Crystal record: Cd2Bi2O7 (C2/m)

Cd2Bi2O7 was modelled from Mn2V2O7 (C2/m) by replacing Mn by Cd, then replacing V by Bi.

Method
The geometry is from PBE (our DFT code, 420 eV cutoff) under symmetry constraints. Values from the machine-learned potential PET-MAD-S 1.6 and r2SCAN (our DFT code) follow a separate relaxation.

Computing times, on virtual CPUs of a shared Intel Xeon (Granite Rapids) server
Method | k-points | One run
PBE (our DFT code) | 6×6×6 | 2.4 min on 1 CPU
r2SCAN (our DFT code) | 6×6×6 | 2.9 min on 1 CPU
PET-MAD-S 1.6 | n/a | under 1 s on 1 CPU
One run is the wall time to compute the 11-atom cell from scratch, at fixed geometry with those k-points, plus any analysis of its bands, orbitals and charges, which differs between methods.

A machine-learned potential finds that this structure, once disturbed, distorts and gains at least 7 meV per atom. The density of states is a broadened average over interpolated bands, and can be 20% or more from the value at the Fermi level itself. The orbitals' densities at the program's own Fermi level add up to more than the PBE density of states. Two such values in three are over 10% too low, and some by half. Spin-orbit coupling is left out of the properties listed below, though the crystal holds Bi.

Properties
Band gap (eV): PBE gives 0.00, r2SCAN gives 0.18
Formation energy (eV/atom): PBE gives −0.798, r2SCAN gives −0.922
Volume per atom (Å³): PBE gives 17.49, PET-MAD-S 1.6 gives 16.59, r2SCAN gives 16.55
Bulk modulus (GPa): PBE gives 59, PET-MAD-S 1.6 gives 66
Density of states within 0.4 eV of E_F (states/eV per atom): PBE gives 0.09
Shear modulus (GPa): PBE gives 17, PET-MAD-S 1.6 gives 22

It has no band gap in PBE, and the states at the Fermi level are mainly O p. Local-orbital PW91 in the program SIESTA has no result, as it relaxes the crystal to another structure.

Stability
At 0 K, PBE finds it unstable, with imaginary vibration at the zone centre (down to 93i cm⁻¹).

Structure
data_Cd2Bi2O7
_symmetry_space_group_name_H-M 'C2/m'
_symmetry_Int_Tables_number 12
_cell_length_a 7.065
_cell_length_b 9.867
_cell_length_c 5.581
_cell_angle_alpha 90
_cell_angle_beta 98.51
_cell_angle_gamma 90
loop_
_atom_site_label
_atom_site_fract_x
_atom_site_fract_y
_atom_site_fract_z
O1 0 0 0
O2 0.4337 0 0.2261
O3 0.2582 0.322 0.2974
Bi1 0.7375 0 0.1138
Cd1 0 0.3003 0.5